Relaxed structures: CdZnSn2O6

In CdZnSn2O6, a fraction x of the Sn atoms was replaced by Ge. Every composition used one cell of 10 atoms with 2 of these sites, and the atoms and the lattice relaxed.

CdZnSnGeO6 (R3), relaxed in PBE (VASP):
{"group": "R3", "cell": {"a": 5.323, "c": 14.743}, "sites": [["Cd", "3a", 0, 0, 0.63], ["Ge", "3a", 0, 0, 0.8438], ["O", "9b", 0.001, 0.7043, 0.7568], ["O", "9b", 0.0031, 0.3929, 0.5744], ["Sn", "3a", 0, 0, 0.1536], ["Zn", "3a", 0, 0, 0.3789]]}

CdZnGe2O6 (R3), relaxed in PBE (VASP):
{"group": "R3", "cell": {"a": 5.132, "c": 14.737}, "sites": [["Cd", "3a", 0, 0, 0.6312], ["Ge", "3a", 0, 0, 0.1587], ["Ge", "3a", 0, 0, 0.8409], ["O", "9b", 0.0108, 0.6415, 0.4258], ["O", "9b", 0.0679, 0.3455, 0.9053], ["Zn", "3a", 0, 0, 0.376]]}
